Relaxed structures: Pb4SnSe5

The amount of Bi in Pb4SnSe5 was varied, by putting it in place of one Se atom (site 2 of 3) in cells of 30 and 10 atoms. In each cell the atoms and the lattice relaxed.

Bi substituting for Se (site 2 of 3) in Pb4SnSe5 (R-3m), 6.67% Bi, relaxed in PBE (VASP):
{"group": "C2/m", "cell": {"a": 7.594, "b": 13.172, "c": 18.133, "beta": 98.23}, "sites": [["Bi", "2a", 0, 0, 0], ["Pb", "4i", 0.1024, 0, 0.3023], ["Pb", "4i", 0.1922, 0.5, 0.1028], ["Pb", "8j", 0.1035, 0.3335, 0.3043], ["Pb", "8j", 0.2067, 0.1708, 0.1026], ["Se", "4g", 0, 0.3335, 0], ["Se", "4i", 0.104, 0.5, 0.7943], ["Se", "4i", 0.2002, 0, 0.5949], ["Se", "8j", 0.0957, 0.1638, 0.7937], ["Se", "8j", 0.1975, 0.3317, 0.5931], ["Sn", "2d", 0, 0.5, 0.5], ["Sn", "4h", 0, 0.167, 0.5]]}

Bi substituting for Se (site 2 of 3) in Pb4SnSe5 (R-3m), 20% Bi, relaxed in PBE (VASP):
10
Lattice="2.1667 3.7529 0 -2.1667 3.7529 0 0 -2.5019 18.8431" pbc="T T T"
Se 0 5.004 1.597
Pb 0 2.502 3.444
Bi 0 0 5.653
Pb 0 5.004 7.862
Se 0 2.502 9.709
Pb 0 0 11.515
Se 0 5.004 13.357
Sn 0 2.502 15.074
Se 0 0 16.792
Pb 0 5.004 18.634
